Relaxed structures: MoSeTe

Sheets with different numbers of (001) layers were taken from layered MoSeTe, stacked as in the bulk. Indices refer to the conventional cell of the ordered crystal (Pm). On the hexagonal axes of the simpler crystal in which Se and Te aren't told apart, (001) is of the type {0001}. Each sheet stands free in vacuum, and its atoms and in-plane lattice relaxed.

MoSeTe (Pm), relaxed in PBE+D3(BJ) (GPAW):
{"group": "Pm", "cell": {"a": 5.847, "b": 3.382, "c": 6.936, "beta": 104.35}, "sites": [["Mo", "1a", 0.6663, 0, 0.0015], ["Mo", "1b", 0.1673, 0.5, 0.9995], ["Se", "1a", 0.2625, 0, 0.7587], ["Se", "1b", 0.9062, 0.5, 0.2413], ["Te", "1a", 0.4128, 0, 0.2788], ["Te", "1b", 0.7522, 0.5, 0.7222]]}

A sheet of MoSeTe (Pm), 1 layer, relaxed in PBE+D3(BJ) (GPAW):
6
Lattice="3.3835 0 0 0 5.8387 0 0 0 16.7525" pbc="T T F"
Te 0 1.943 6.493
Se 1.692 4.869 6.761
Mo 1.692 0.973 8.381
Mo 0 3.892 8.374
Se 0 1.949 9.995
Te 1.692 4.863 10.262

A sheet of MoSeTe (Pm), 2 layers, relaxed in PBE+D3(BJ) (GPAW):
12
Lattice="3.3821 0 0 0 5.8417 0 0 0 23.4962" pbc="T T F"
Te 0 1.951 6.486
Se 1.691 4.871 6.761
Mo 1.691 0.981 8.369
Mo 0 3.891 8.375
Se 0 1.944 9.994
Te 1.691 4.879 10.249
Te 0 3.634 13.255
Se 1.691 0.743 13.502
Mo 1.691 2.676 15.138
Mo 0 5.599 15.113
Se 0 3.66 16.746
Te 1.691 0.721 17.006
